Relaxed structures: Ga3InN4

In Ga3InN4, every In atom was replaced by Y or Sb. Each began in the structure of Ga3InN4, and the atoms and the lattice relaxed within its symmetry.

Ga3YN4 (P-43m), held on the lattice of Ga3InN4, relaxed in PBEsol (VASP):
{"group": "P-43m", "cell": {"a": 4.619}, "sites": [["Ga", "3c", 0, 0.5, 0.5], ["N", "4e", 0.2692, 0.2692, 0.2692], ["Y", "1a", 0, 0, 0]]}
